Relaxed structures: Cu2In

In Cu2In, every Cu atom was replaced by Ag or Au. Each began in the structure of Cu2In, and the atoms and the lattice relaxed within its symmetry.

Au2In (P63/mmc), held on the lattice of Cu2In, relaxed in PBEsol (VASP):
{"group": "P6_3/mmc", "cell": {"a": 4.393, "c": 5.27}, "sites": [["Au", "2a", 0, 0, 0], ["Au", "2c", "1/3", "2/3", 0.25], ["In", "2d", "1/3", "2/3", 0.75]]}
